Cubic Ca3IrO6 from first principles

This crystal was modelled from Ba3IrO6 (Fm-3m) by replacing Ba by Ca.

How was it computed?
Structure relaxed by r2SCAN in the program VASP. Also run on that structure: TPSS (VASP). Relaxed separately: PBEsol (VASP) and the machine-learned potential MACE-MPA-0.

Computing times, on virtual CPUs of a shared Intel Xeon server
Method | k-points | One run
r2SCAN (VASP) | 6×6×6 | 8.9 min on 2 CPUs
PBEsol (VASP) | 6×6×6 | 2.5 min on 1 CPU
TPSS (VASP) | 6×6×6 | 4.5 min on 2 CPUs
r2SCAN-L (VASP) | 6×6×6 | 1.9 min on 6 CPUs
HSE06 (VASP) | 6×6×6 | 17 min on 16 CPUs
MACE-MPA-0 | n/a | under 1 s on 1 CPU
One run is the wall time to compute the 10-atom cell from scratch, at fixed geometry with those k-points, plus any analysis of its bands, orbitals and charges, which differs between methods. HSE06 (VASP) takes its exact exchange from every second k-point along each axis.

A machine-learned potential finds that this structure, once disturbed, distorts and gains at least 154 meV per atom. r2SCAN often misses the gap of magnetic compounds like this one. The density of states is a broadened average over interpolated bands, and can be 20% or more from the value at the Fermi level itself. The spins were started parallel, and another order may lie lower. A review of the runs doubts the spin moment per atom, band gap, density of states and formation energy from r2SCAN (VASP) and r2SCAN-L (VASP), as the run may have ended in a false, metastable or unconverged electronic or spin state.

Where are the atoms?
The crystal is cubic (Fm-3m). Its primitive cell in fractional coordinates:
a, b, c = 5.761, 5.761, 5.761 Å; α, β, γ = 60°, 60°, 60°
O 0.7339 0.2661 0.2661
O 0.2661 0.7339 0.7339
O 0.2661 0.7339 0.2661
O 0.7339 0.2661 0.7339
O 0.2661 0.2661 0.7339
O 0.7339 0.7339 0.2661
Ca 0 0 0
Ca 0.25 0.25 0.25
Ca 0.75 0.75 0.75
Ir 0.5 0.5 0.5

What does the calculation predict?
Method | Formation energy (eV/atom) | Spin moment per atom (μB) | Volume per atom (Å³) | Density of states at E_F (states/eV per atom)
r2SCAN | −2.123 | 0.00 | 13.52 | 0.69
PBEsol | n/a | 0.13 | n/a | 0.56
MACE-MPA-0 | −2.098 | n/a | 13.93 | n/a
TPSS | n/a | 0.24 | n/a | 0.36

It has no band gap in r2SCAN, and the states at the Fermi level are mainly Ir d and O p.

What is known of its stability?
At 0 K, MACE-MPA-0 finds it unstable, with imaginary vibration at the zone centre (down to 224i cm⁻¹).